Relaxed structures: ScF3

In ScF3, a fraction x of the Sc atoms was replaced by Ga. Every composition used one cell of 12 atoms with 3 of these sites, and the atoms and the lattice relaxed.

ScF3 (Pm-3m), relaxed in r2SCAN (VASP):
{"group": "Pm-3m", "cell": {"a": 4.041}, "sites": [["F", "3d", 0, 0, 0.5], ["Sc", "1a", 0, 0, 0]]}

Sc2GaF9 (P-3m1), relaxed in LDA (SIESTA):
{"group": "P-3m1", "cell": {"a": 5.496, "c": 6.746}, "sites": [["F", "3f", 0, 0.5, 0.5], ["F", "6i", 0.1614, 0.3227, 0.1597], ["Ga", "1a", 0, 0, 0], ["Sc", "2d", "1/3", "2/3", 0.3254]]}

ScGa2F9 (P-3m1), unstable to distortion according to a learned potential, relaxed in r2SCAN (VASP) (doubtful: two programs disagree under PBEsol):
{"group": "P-3m1", "cell": {"a": 5.456, "c": 6.702}, "sites": [["F", "3f", 0, 0.5, 0.5], ["F", "6i", 0.1719, 0.3438, 0.8232], ["Ga", "2d", "1/3", "2/3", 0.6582], ["Sc", "1a", 0, 0, 0]]}

ScGa2F9 (P-3m1), unstable to distortion according to a learned potential, relaxed in PBEsol (VASP) (doubtful: two programs disagree under PBEsol):
{"group": "P-3m1", "cell": {"a": 5.454, "c": 6.7}, "sites": [["F", "3e", 0, 0.5, 0], ["F", "6i", 0.1715, 0.343, 0.6758], ["Ga", "2d", "1/3", "2/3", 0.8408], ["Sc", "1b", 0, 0, 0.5]]}

GaF3 (R-3m), relaxed in r2SCAN (VASP) (doubtful: two programs disagree under PBEsol):
{"group": "R-3m", "cell": {"a": 5.331, "c": 6.545}, "sites": [["F", "9d", 0, 0.5, 0.5], ["Ga", "3a", 0, 0, 0]]}

GaF3 (started in R-3m), relaxed in PBEsol (VASP) (doubtful: two programs disagree under PBEsol):
{"group": "Pm-3m", "cell": {"a": 3.779}, "sites": [["F", "3d", 0, 0, 0.5], ["Ga", "1a", 0, 0, 0]]}

GaF3 (R-3m), relaxed in LDA (SIESTA):
{"group": "R-3m", "cell": {"a": 5.293, "c": 6.486}, "sites": [["F", "9d", 0, 0.5, 0.5], ["Ga", "3a", 0, 0, 0]]}
